Relaxed structures from a DFT study of F on O's site in HfSiO4 (I41/amd)

They can include metastable forms and reference structures, such as a clean host or a free molecule. Learned potentials proposed many of the starting structures, and made any amorphous part.

A periodic cell (FHf16O63Si16, charge +1), relaxed in r2SCAN:
96
Lattice="6.5812 -6.5812 5.9708 6.5812 6.5812 5.9708 -6.5812 -6.5812 5.9708" pbc="T T T"
O -1.207 -1.646 2.639
O 1.206 -1.646 2.639
Si 0 -1.642 3.738
Hf 3.314 1.65 3.737
O 3.298 -2.864 4.148
O 3.282 -0.426 4.145
O 0 -2.859 4.814
O 0 -0.415 4.805
Hf 0 -4.928 5.233
Si 3.288 -1.644 5.227
O -2.089 -4.926 5.633
O 2.089 -4.927 5.633
O 2.076 1.649 5.64
O 4.515 1.645 5.639
O -4.547 -4.96 5.657
O 4.546 -4.96 5.657
O 2.072 -1.641 6.311
O 4.512 -1.645 6.3
Si -3.304 -4.933 6.717
Si 3.303 -4.934 6.717
Hf 0 -1.641 6.728
Hf 6.581 -1.625 6.713
Si 3.295 1.648 6.718
Hf 6.581 4.806 6.727
O 0 -6.14 7.121
O 6.582 -3.751 7.084
O 0 -3.705 7.135
O 6.582 0.413 7.131
O 6.582 2.825 7.127
F 6.581 -6.151 7.282
O 3.301 -6.15 7.798
O -3.302 -6.15 7.798
O -3.296 -3.715 7.797
O 3.296 -3.715 7.796
O 3.295 0.432 7.8
O 3.301 2.866 7.797
Hf -3.286 -8.224 8.212
Hf 3.286 -8.224 8.211
Si 0 -4.927 8.204
Hf 3.285 -1.643 8.214
Si 6.581 1.612 8.221
Si 6.581 -4.799 8.284
O -1.218 -8.206 8.613
O 1.217 -8.205 8.613
O 5.366 -1.658 8.617
O 7.796 -1.658 8.616
O -1.214 -1.61 8.646
O 1.213 -1.61 8.647
O -1.213 -4.935 9.288
O 1.213 -4.935 9.288
O 5.35 -4.916 9.291
O 7.813 -4.917 9.291
O 5.365 1.642 9.293
O 7.798 1.642 9.292
Si 0 -8.197 9.684
Hf 3.268 -4.932 9.706
Si 0 -1.607 9.733
Si 6.581 -1.641 9.702
Hf 3.303 1.645 9.699
Hf 9.86 1.645 9.7
O 3.283 -9.445 10.119
O 3.299 -7.007 10.117
O 3.279 -2.86 10.118
O 9.884 -2.86 10.118
O 3.292 -0.422 10.119
O 9.871 -0.422 10.118
O 0 -9.421 10.757
O 0 -7 10.781
O 0 -2.858 10.787
O 6.581 -2.866 10.774
O 6.581 -0.423 10.778
O 0 -0.41 10.859
Hf -0.001 -11.454 11.094
Si 3.293 -8.225 11.198
Hf -0.001 -4.949 11.18
Hf 6.581 -4.932 11.222
Si 3.284 -1.642 11.197
Si 9.879 -1.641 11.196
O 2.065 -4.936 11.61
O 4.504 -4.932 11.61
O 2.069 -8.226 12.271
O 4.51 -8.223 12.283
O 2.06 -1.638 12.277
O 4.502 -1.645 12.275
O 8.661 -1.645 12.274
O 11.103 -1.638 12.277
Si 3.286 -4.933 12.689
Hf 6.582 -1.628 12.676
O 6.581 -6.142 13.095
O 6.581 -3.702 13.092
O 3.286 -6.149 13.771
O 3.28 -3.715 13.768
Hf 3.296 -8.224 14.185
Si 6.581 -4.92 14.159
O 5.367 -4.918 15.245
O 7.795 -4.918 15.246

A periodic cell (FHf16O63Si16, charge -1), relaxed in r2SCAN:
96
Lattice="6.5812 -6.5812 5.9708 6.5812 6.5812 5.9708 -6.5812 -6.5812 5.9708" pbc="T T T"
O -1.212 -1.642 2.638
O 1.212 -1.641 2.639
Si 0 -1.658 3.727
Hf 3.252 1.647 3.733
O 3.281 -2.867 4.141
O 3.272 -0.428 4.141
O 0 -2.9 4.784
O -0.001 -0.463 4.832
Hf -0.001 -5.053 5.188
Si 3.281 -1.648 5.214
O -4.509 -4.952 5.641
O 4.509 -4.952 5.64
O -2.079 -4.947 5.641
O 2.078 -4.948 5.64
O 4.505 1.658 5.632
O 2.075 1.632 5.667
O 2.074 -1.651 6.299
O 4.51 -1.638 6.269
Si -3.301 -4.935 6.723
Si 3.301 -4.935 6.721
Hf 0 -1.692 6.708
Hf 6.582 -1.596 6.687
Si 3.299 1.654 6.724
Hf 6.582 4.893 6.704
F 6.582 -6.237 7.043
O 6.582 -3.75 7.006
O 0 -6.16 7.111
O 0 -3.737 7.115
O 6.58 0.463 7.066
O 6.581 2.858 7.139
O -3.3 -6.148 7.803
O 3.3 -6.147 7.802
O -3.319 -3.708 7.791
O 3.317 -3.71 7.791
O 3.273 0.442 7.799
O 3.303 2.869 7.801
Hf -3.295 -8.219 8.205
Hf 3.295 -8.218 8.207
Si 0 -4.944 8.196
Hf 3.312 -1.623 8.202
Si 6.581 1.623 8.201
O -1.227 -8.217 8.626
O 1.227 -8.217 8.626
Si 6.583 -3.995 8.625
O -1.22 -1.672 8.622
O 1.219 -1.671 8.622
O 5.316 -1.432 8.581
O 7.847 -1.428 8.581
O -1.22 -4.94 9.274
O 1.22 -4.94 9.274
O 5.365 -4.884 9.338
O 7.797 -4.888 9.338
O 5.362 1.614 9.276
O 7.8 1.614 9.276
Si 6.582 -1.901 9.605
Si 0 -8.233 9.684
Hf 3.329 -4.933 9.706
Si 0 -1.656 9.692
Hf 3.29 1.638 9.71
Hf 9.873 1.638 9.707
O 3.3 -9.448 10.112
O 3.311 -7.008 10.111
O 3.326 -2.853 10.116
O 9.834 -2.852 10.115
O 3.255 -0.419 10.126
O 9.908 -0.42 10.127
O 0 -9.451 10.747
O 6.582 -0.545 10.738
O -0.001 -7.013 10.764
O -0.001 -2.873 10.778
O -0.001 -0.445 10.771
O 6.579 -2.876 11.002
Hf 0.001 -11.52 11.217
Si 3.3 -8.228 11.183
Hf 0.002 -4.938 11.173
Si 3.29 -1.638 11.195
Si 9.872 -1.638 11.196
Hf 6.579 -4.986 11.274
O 2.076 -4.924 11.604
O 4.506 -4.95 11.638
O 2.071 -8.219 12.238
O 4.507 -8.233 12.27
O 2.062 -1.66 12.263
O 11.1 -1.661 12.264
O 4.48 -1.624 12.299
O 8.682 -1.625 12.299
Si 3.282 -4.927 12.696
Hf 6.58 -1.66 12.672
O 6.582 -6.189 13.136
O 6.582 -3.747 13.18
O 3.308 -6.139 13.77
O 3.277 -3.712 13.772
Hf 3.269 -8.201 14.17
Si 6.581 -4.973 14.22
O 5.361 -4.965 15.288
O 7.802 -4.966 15.287

A periodic cell (FHf16O63Si16, atomic moments summing to 0.6 μB), relaxed in r2SCAN:
96
Lattice="6.5812 -6.5812 5.9708 6.5812 6.5812 5.9708 -6.5812 -6.5812 5.9708" pbc="T T T"
O -1.212 -1.632 2.641
O 1.212 -1.632 2.641
Si 0 -1.641 3.727
Hf 3.288 1.642 3.739
O 3.285 -2.867 4.143
O 3.281 -0.429 4.144
O 0 -2.875 4.794
O -0.001 -0.441 4.827
Hf 0 -4.974 5.209
Si 3.284 -1.648 5.219
O -4.515 -4.956 5.641
O 4.516 -4.956 5.641
O -2.078 -4.94 5.639
O 2.078 -4.94 5.639
O 4.512 1.649 5.637
O 2.075 1.63 5.662
O 2.072 -1.65 6.303
O 4.51 -1.641 6.285
Si -3.3 -4.941 6.72
Si 3.3 -4.941 6.72
Hf 0 -1.674 6.713
Hf 6.581 -1.601 6.669
Si 3.301 1.645 6.725
Hf 6.581 4.906 6.712
O 6.582 -3.731 7.013
O 0 -6.156 7.117
F 6.582 -6.194 7.07
O 0 -3.729 7.118
O 6.581 0.444 7.104
O 6.582 2.861 7.134
O -3.291 -6.153 7.802
O 3.291 -6.153 7.802
O -3.311 -3.716 7.793
O 3.31 -3.716 7.793
O 3.293 0.428 7.801
O 3.302 2.864 7.801
Hf -3.295 -8.224 8.206
Hf 3.294 -8.224 8.206
Si 0 -4.941 8.2
Hf 3.288 -1.641 8.206
Si 6.581 1.638 8.209
O -1.222 -8.218 8.617
O 1.222 -8.218 8.617
Si 6.581 -4.145 8.57
O -1.218 -1.663 8.623
O 1.217 -1.662 8.623
O 5.345 -1.578 8.602
O 7.817 -1.577 8.602
O -1.217 -4.933 9.28
O 1.217 -4.933 9.281
O 5.352 -4.906 9.323
O 7.81 -4.907 9.323
O 5.364 1.63 9.286
O 7.798 1.63 9.285
Si 0 -8.225 9.683
Hf 3.294 -4.939 9.708
Si 6.581 -1.736 9.678
Si 0 -1.65 9.699
Hf 3.294 1.639 9.707
Hf 9.869 1.639 9.709
O 3.296 -9.448 10.114
O 3.301 -7.01 10.115
O 3.302 -2.863 10.116
O 9.86 -2.863 10.116
O 3.276 -0.429 10.118
O 9.886 -0.429 10.117
O 0 -9.444 10.751
O 0 -7.005 10.766
O 0 -2.866 10.783
O 6.581 -0.476 10.759
O 0 -0.435 10.778
O 6.581 -2.871 10.878
Hf 0 -11.521 11.186
Si 3.297 -8.23 11.19
Hf -0.001 -4.93 11.181
Si 3.289 -1.645 11.195
Si 9.873 -1.645 11.195
Hf 6.581 -4.981 11.269
O 4.506 -4.951 11.632
O 2.069 -4.932 11.607
O 2.071 -8.222 12.256
O 4.509 -8.231 12.274
O 2.066 -1.651 12.27
O 11.097 -1.65 12.269
O 4.498 -1.641 12.282
O 8.664 -1.641 12.282
Si 3.28 -4.936 12.696
Hf 6.582 -1.645 12.684
O 6.581 -6.175 13.128
O 6.581 -3.733 13.134
O 3.287 -6.153 13.772
O 3.279 -3.718 13.771
Hf 3.293 -8.223 14.177
Si 6.581 -4.95 14.202
O 5.36 -4.946 15.27
O 7.802 -4.946 15.271

A periodic cell (FHf42O167Si42, charge +1), relaxed in r2SCAN:
252
Lattice="-13.1625 0 5.9708 -6.5812 -13.1625 0 3.2906 3.2906 14.927" pbc="T T T"
O -4.514 -8.23 0.329
Si -3.289 -4.939 0.745
O -6.58 -10.332 1.115
F -6.582 -12.736 1.313
O -9.857 -12.735 1.827
O -3.294 -6.156 1.823
O -3.282 -3.721 1.824
Si -6.581 -4.927 2.241
Hf -3.301 -1.649 2.243
Si -6.581 -11.382 2.315
O -7.792 -8.244 2.646
O -5.371 -8.244 2.645
O -1.205 -1.646 2.636
O -5.367 -1.643 2.654
O -11.951 -11.52 3.32
O -7.811 -11.494 3.32
O -7.798 -4.933 3.319
O -5.364 -4.933 3.318
Hf -9.898 -11.516 3.737
Si -6.581 -8.228 3.736
Hf -9.87 -4.938 3.732
Hf -3.293 -4.938 3.731
Si -6.586 -1.646 3.733
O -9.874 -9.446 4.143
O -9.87 -7.014 4.142
O -3.295 -7.014 4.14
O -9.877 -2.862 4.149
O -3.285 -2.859 4.14
O -3.284 -0.428 4.142
O -13.167 -9.457 4.809
O -6.581 -9.452 4.81
O -13.164 -7.028 4.805
O -6.582 -7.012 4.81
O -6.585 -2.862 4.812
O -6.587 -0.43 4.813
O 0 -0.418 4.803
Hf -13.172 -11.526 5.231
Si -9.873 -8.229 5.224
Hf -13.163 -4.975 5.204
Hf -6.583 -4.934 5.224
Si -9.877 -1.646 5.228
Si -3.288 -1.645 5.225
Hf -6.58 -11.519 5.269
O -15.261 -11.52 5.631
O -11.093 -11.519 5.638
O -8.658 -11.518 5.639
O -11.095 -4.942 5.638
O -8.659 -4.937 5.636
O -4.508 -4.932 5.632
O -2.074 -4.933 5.631
O -17.713 -11.545 5.655
O -15.241 -8.235 6.304
O -11.09 -8.233 6.302
O -8.655 -8.23 6.303
O -4.509 -8.23 6.3
O -11.101 -1.647 6.307
O -8.664 -1.644 6.311
O -4.507 -1.643 6.301
O -2.07 -1.642 6.303
Si -16.472 -11.522 6.716
Si -9.875 -11.517 6.719
Hf -13.163 -8.248 6.716
Hf -6.583 -8.222 6.72
Si -9.875 -4.94 6.716
Si -3.29 -4.931 6.711
Hf -13.162 -1.787 6.725
Hf -6.58 -1.65 6.717
O -13.169 -10.312 7.129
O -6.577 -10.305 7.138
O -13.164 -6.18 7.125
O -6.582 -6.153 7.127
O -13.162 -3.766 7.128
O -6.584 -3.721 7.127
O -6.588 0.424 7.13
O 0.006 0.431 7.138
O -16.463 -10.304 7.793
O -9.872 -10.301 7.798
O -9.873 -6.155 7.796
O -3.291 -6.148 7.787
O -9.88 -3.721 7.795
O -3.289 -3.716 7.792
O -9.888 0.426 7.798
O -3.291 0.43 7.797
Si -13.16 -11.526 8.212
Hf -16.449 -8.229 8.208
Hf -9.874 -8.228 8.21
Hf -3.29 -8.223 8.195
Si -13.162 -4.984 8.218
Si -6.583 -4.936 8.207
Hf -9.861 -1.651 8.214
Hf -3.29 -1.64 8.21
Si 0.005 1.644 8.225
O -14.379 -8.238 8.623
O -11.948 -8.237 8.622
O -7.797 -8.229 8.621
O -5.365 -8.226 8.621
O -11.957 -1.646 8.606
O -7.796 -1.646 8.624
O -5.365 -1.644 8.62
O -1.213 -1.643 8.622
O -18.515 -11.496 9.293
O -14.376 -11.523 9.291
O -11.945 -11.52 9.291
O -14.38 -4.952 9.287
O -11.945 -4.952 9.288
O -7.799 -4.936 9.287
O -5.366 -4.935 9.286
O -1.213 1.645 9.297
O 1.222 1.645 9.304
Hf -16.427 -11.518 9.71
Hf -9.871 -11.515 9.704
Si -13.163 -8.235 9.704
Si -6.581 -8.226 9.701
Hf -9.869 -4.94 9.703
Hf -3.291 -4.922 9.688
Si -13.162 -1.644 9.706
Si -6.578 -1.644 9.703
Si 0.003 -1.643 9.705
O -16.452 -9.446 10.114
O -9.871 -9.443 10.117
O -9.872 -7.011 10.115
O -3.291 -6.997 10.098
O -9.877 -2.861 10.113
O -3.29 -2.853 10.111
O -9.877 -0.431 10.114
O -3.289 -0.423 10.114
O -13.162 -9.449 10.786
O -6.579 -9.44 10.787
O -13.163 -7.015 10.781
O -6.582 -7.01 10.782
O -13.162 -2.861 10.779
O -6.581 -2.861 10.782
O -6.58 -0.428 10.784
O 0.006 -0.428 10.787
Si -16.454 -8.228 11.192
Si -9.874 -8.226 11.195
Si -3.292 -8.214 11.162
Hf -13.161 -4.942 11.198
Hf -6.582 -4.932 11.191
Si -9.873 -1.647 11.196
Si -3.29 -1.638 11.194
Hf -6.573 1.643 11.203
Hf 0.003 1.645 11.205
O -17.666 -11.522 11.612
O -15.234 -11.52 11.61
O -11.087 -4.935 11.606
O -8.653 -4.937 11.608
O -4.507 -4.917 11.598
O -2.072 -4.917 11.598
O -4.502 1.649 11.611
O -2.069 1.651 11.612
O 2.079 1.676 11.637
O -15.239 -8.227 12.273
O -11.087 -8.226 12.278
O -8.656 -8.225 12.275
O -4.501 -8.21 12.258
O -11.091 -1.643 12.275
O -8.656 -1.645 12.275
O -4.506 -1.638 12.275
O -2.074 -1.638 12.274
Hf -13.161 -8.23 12.688
Hf -6.597 -8.228 12.68
Si -9.87 -4.935 12.686
Si -3.29 -4.898 12.67
Hf -13.161 -1.652 12.694
Hf -6.581 -1.646 12.689
Hf -0.002 -1.647 12.688
Si -9.868 1.643 12.694
Si -3.286 1.654 12.689
O -13.165 -10.303 13.106
O -6.576 -10.297 13.109
O -13.162 -6.153 13.097
O -6.566 -6.159 13.104
O -13.16 -3.721 13.098
O -6.578 -3.722 13.099
O -6.583 0.428 13.105
O 0.007 0.43 13.107
O -3.29 -6.124 13.742
O -16.452 -10.302 13.77
O -9.866 -10.295 13.771
O -9.868 -6.151 13.767
O -9.871 -3.719 13.767
O -3.289 -3.702 13.769
O -9.868 0.429 13.775
O -3.286 0.438 13.77
Hf -3.292 -8.158 14.072
Hf -9.869 -8.223 14.183
Si -13.16 -4.938 14.178
Si -6.577 -4.937 14.179
Hf -9.869 -1.645 14.181
Hf -3.29 -1.627 14.178
Si -6.583 1.644 14.187
Si 0.006 1.646 14.185
O -5.322 -8.252 14.613
O -14.378 -8.227 14.591
O -11.943 -8.227 14.595
O -7.775 -8.225 14.586
O -11.944 -1.644 14.595
O -7.797 -1.646 14.594
O -5.362 -1.642 14.596
O -1.214 -1.644 14.592
O -14.377 -4.935 15.256
O -11.945 -4.937 15.258
O -7.792 -4.937 15.26
O -5.356 -4.938 15.257
O -7.798 1.644 15.272
O -5.365 1.646 15.264
O -1.208 1.648 15.268
O 1.23 1.644 15.264
Si -13.162 -8.227 15.67
Si -6.564 -8.229 15.671
Hf -9.87 -4.935 15.668
Hf -3.29 -4.899 15.669
Si -6.58 -1.645 15.674
Hf -9.868 1.646 15.685
Hf -3.292 1.65 15.673
O -16.452 -9.439 16.076
O -9.867 -9.441 16.085
O -9.867 -7.01 16.084
O -9.871 -2.861 16.084
O -3.29 -2.857 16.09
O -9.871 -0.422 16.097
O -3.289 -0.424 16.086
O -6.573 -7.012 16.749
O -13.165 -9.441 16.756
O -13.163 -7.012 16.753
O -13.161 -2.86 16.754
O -6.577 -2.863 16.753
O -6.586 -0.43 16.758
Si -9.873 -8.226 17.163
Hf -13.161 -4.934 17.16
Hf -6.585 -4.935 17.165
Si -9.871 -1.647 17.165
Hf -6.582 1.644 17.172
O -11.09 -4.946 17.576
O -8.655 -4.945 17.576
O -4.51 1.648 17.58
O -8.657 1.675 17.608
O -15.245 -8.211 18.229
O -11.09 -8.229 18.244
O -11.085 -1.653 18.248
O -8.657 -1.654 18.248
Hf -13.151 -8.231 18.649
Si -9.873 -4.953 18.652
Si -9.87 1.677 18.692
O -13.177 -6.162 19.074
O -13.162 -3.724 19.07
O -6.586 2.864 19.078
O -9.871 0.428 19.749
O -9.871 2.876 19.815
Si -13.166 -4.941 20.149
O -11.941 -1.651 20.565

A periodic cell (FHf42O167Si42, charge -1), relaxed in r2SCAN:
252
Lattice="-13.1625 0 5.9708 -6.5812 -13.1625 0 3.2906 3.2906 14.927" pbc="T T T"
O -4.513 -8.215 0.299
Si -3.281 -4.918 0.742
O -6.583 -10.329 1.039
F -6.579 -12.811 1.074
O -9.866 -12.726 1.838
O -3.254 -6.129 1.819
O -3.288 -3.702 1.821
Si -6.581 -4.939 2.226
Hf -3.287 -1.631 2.246
O -7.847 -7.998 2.607
O -5.317 -7.997 2.608
O -1.213 -1.631 2.643
Si -6.584 -10.568 2.663
O -5.362 -1.648 2.659
O -11.938 -11.51 3.328
O -7.8 -4.954 3.301
O -5.362 -4.953 3.301
O -7.8 -11.456 3.38
O -5.369 -11.458 3.378
Si -6.582 -8.47 3.634
Hf -9.871 -4.942 3.728
Hf -3.289 -4.938 3.726
Si -6.579 -1.674 3.741
Hf -9.835 -11.506 3.751
O -9.868 -2.866 4.144
O -3.285 -2.86 4.146
O -9.84 -9.427 4.154
O -9.914 -6.993 4.161
O -3.25 -6.991 4.16
O -3.283 -0.428 4.153
O -13.17 -9.451 4.816
O -6.582 -7.122 4.77
O -13.166 -7.017 4.812
O -6.582 -2.898 4.807
O -6.581 -0.449 4.816
O -0.001 -0.44 4.841
O -6.585 -9.448 5.036
Hf -13.164 -11.53 5.231
Si -9.878 -8.213 5.235
Hf -6.582 -5.054 5.186
Hf -13.157 -4.952 5.224
Si -9.87 -1.651 5.224
Si -3.289 -1.647 5.228
Hf -6.586 -11.544 5.312
O -17.671 -11.542 5.631
O -15.246 -11.514 5.65
O -8.656 -4.955 5.629
O -4.507 -4.953 5.627
O -11.09 -4.926 5.643
O -2.07 -4.922 5.641
O -11.096 -11.512 5.651
O -8.664 -11.541 5.687
O -15.238 -8.225 6.297
O -11.104 -8.237 6.307
O -8.684 -8.204 6.339
O -4.481 -8.206 6.337
O -11.09 -1.651 6.299
O -8.659 -1.645 6.306
O -4.506 -1.648 6.306
O -2.077 -1.65 6.314
Si -16.471 -11.513 6.728
Si -9.892 -11.522 6.741
Hf -13.171 -8.24 6.726
Hf -6.583 -8.237 6.717
Si -9.867 -4.935 6.716
Si -3.294 -4.938 6.711
Hf -13.162 -1.679 6.705
Hf -6.584 -1.674 6.706
O -13.17 -10.311 7.135
O -13.163 -6.161 7.13
O -6.582 -6.155 7.112
O -13.164 -3.732 7.131
O -6.584 -3.725 7.129
O -6.589 0.417 7.134
O -6.585 -10.324 7.221
O -0.003 0.401 7.175
O -16.494 -10.287 7.796
O -9.883 -10.307 7.822
O -9.881 -6.146 7.803
O -3.28 -6.148 7.798
O -9.865 -3.716 7.794
O -3.301 -3.721 7.793
O -9.88 0.433 7.806
O -3.313 0.423 7.818
Si -13.18 -11.528 8.214
Hf -16.477 -8.199 8.204
Hf -9.871 -8.225 8.213
Hf -3.292 -8.227 8.21
Si -13.162 -4.947 8.211
Si -6.583 -4.941 8.197
Hf -9.876 -1.635 8.21
Hf -3.297 -1.648 8.214
Si -0.004 1.614 8.261
O -14.378 -8.23 8.625
O -11.946 -8.229 8.63
O -7.808 -8.225 8.648
O -5.354 -8.225 8.647
O -5.368 -1.652 8.622
O -1.221 -1.657 8.63
O -11.95 -1.635 8.612
O -7.804 -1.649 8.623
O -14.395 -11.513 9.294
O -11.962 -11.524 9.297
O -14.374 -4.933 9.293
O -11.945 -4.94 9.288
O -7.797 -4.948 9.284
O -5.367 -4.949 9.28
O -1.226 1.608 9.331
O 1.218 1.609 9.329
Hf -16.497 -11.508 9.716
Si -13.165 -8.226 9.705
Si -6.581 -8.234 9.709
Hf -9.872 -4.937 9.699
Hf -3.29 -4.938 9.692
Si -0.003 -1.653 9.706
Si -13.162 -1.622 9.697
Si -6.586 -1.647 9.698
Hf -3.305 1.645 9.718
O -16.488 -9.427 10.123
O -9.873 -9.445 10.131
O -9.873 -7.008 10.124
O -3.284 -7.008 10.118
O -9.879 -2.862 10.114
O -3.294 -2.863 10.113
O -9.883 -0.428 10.121
O -3.297 -0.43 10.122
O -6.581 -9.452 10.79
O -13.16 -9.441 10.788
O -13.16 -7.008 10.784
O -6.58 -7.016 10.79
O -13.161 -2.858 10.767
O -6.585 -2.864 10.775
O -6.587 -0.432 10.781
O -0.002 -0.441 10.793
Hf -13.177 -11.514 11.191
Si -16.451 -8.212 11.203
Si -9.87 -8.224 11.204
Si -3.287 -8.225 11.199
Hf -13.163 -4.933 11.19
Hf -6.584 -4.941 11.186
Si -9.878 -1.646 11.196
Si -3.294 -1.649 11.195
Hf -0.004 1.638 11.216
O -15.238 -11.508 11.62
O -11.089 -4.934 11.609
O -8.658 -4.936 11.604
O -4.509 -4.925 11.59
O -2.072 -4.924 11.592
O -4.515 1.648 11.615
O -2.082 1.648 11.624
O 2.076 1.635 11.619
O -17.669 -11.542 11.655
O -15.224 -8.235 12.276
O -11.085 -8.223 12.283
O -8.653 -8.226 12.285
O -4.507 -8.223 12.273
O -11.089 -1.65 12.283
O -8.659 -1.646 12.271
O -4.511 -1.645 12.272
O -2.076 -1.645 12.273
Hf -13.161 -8.227 12.69
Hf -6.576 -8.228 12.696
Si -9.872 -4.936 12.687
Si -3.291 -4.931 12.668
Hf -13.164 -1.66 12.688
Hf -6.587 -1.644 12.683
Hf 0.002 -1.648 12.687
Si -9.862 1.641 12.71
Si -3.3 1.654 12.696
O -13.16 -10.299 13.105
O -6.586 -10.303 13.106
O -13.159 -6.154 13.1
O -6.586 -6.152 13.093
O -13.157 -3.724 13.098
O -6.592 -3.716 13.087
O -6.585 0.431 13.1
O -0.004 0.429 13.107
O -3.292 -6.149 13.729
O -3.292 -3.709 13.745
O -16.449 -10.307 13.79
O -9.876 -10.293 13.775
O -9.869 -6.152 13.769
O -9.87 -3.72 13.767
O -9.857 0.423 13.786
O -3.296 0.437 13.773
Hf -9.864 -8.222 14.191
Hf -3.288 -8.217 14.193
Si -13.157 -4.939 14.179
Si -6.588 -4.932 14.168
Hf -9.874 -1.65 14.184
Hf -3.292 -1.628 14.175
Si -6.579 1.646 14.182
Si -0.003 1.646 14.187
O -5.361 -8.251 14.589
O -14.374 -8.228 14.597
O -11.94 -8.227 14.599
O -7.788 -8.216 14.61
O -11.946 -1.655 14.602
O -7.803 -1.636 14.585
O -5.373 -1.636 14.587
O -1.208 -1.634 14.587
O -5.362 -4.922 15.226
O -14.375 -4.935 15.254
O -11.942 -4.938 15.259
O -7.8 -4.932 15.251
O -7.793 1.646 15.264
O -5.362 1.649 15.26
O 1.219 1.645 15.258
O -1.218 1.656 15.265
Hf -3.291 -4.879 15.644
Si -13.158 -8.229 15.676
Si -6.561 -8.22 15.687
Hf -9.863 -4.94 15.681
Si -6.59 -1.632 15.667
Hf -9.866 1.641 15.687
Hf -3.29 1.652 15.684
O -3.291 -2.813 16.02
O -16.449 -9.447 16.097
O -9.865 -9.44 16.095
O -9.871 -7.011 16.092
O -9.869 -2.866 16.087
O -9.869 -0.435 16.093
O -3.289 -0.411 16.094
O -6.62 -2.842 16.746
O -6.58 -0.418 16.747
O -13.159 -9.444 16.756
O -13.159 -7.011 16.753
O -6.543 -6.994 16.754
O -13.163 -2.869 16.753
Si -9.862 -8.225 17.178
Hf -13.158 -4.94 17.162
Hf -6.558 -4.908 17.162
Si -9.87 -1.651 17.169
Hf -6.574 1.646 17.166
O -11.088 -4.941 17.58
O -8.658 -4.941 17.581
O -8.651 1.634 17.58
O -4.503 1.641 17.581
O -15.23 -8.224 18.244
O -11.088 -1.653 18.245
O -11.085 -8.234 18.253
O -8.659 -1.644 18.252
Hf -13.161 -8.231 18.667
Si -9.87 -4.946 18.661
Si -9.866 1.64 18.661
O -13.159 -6.154 19.064
O -13.153 -3.719 19.062
O -6.578 2.855 19.07
O -9.869 0.42 19.741
O -9.866 2.855 19.731
Si -13.157 -4.936 20.141
O -11.94 -1.633 20.556
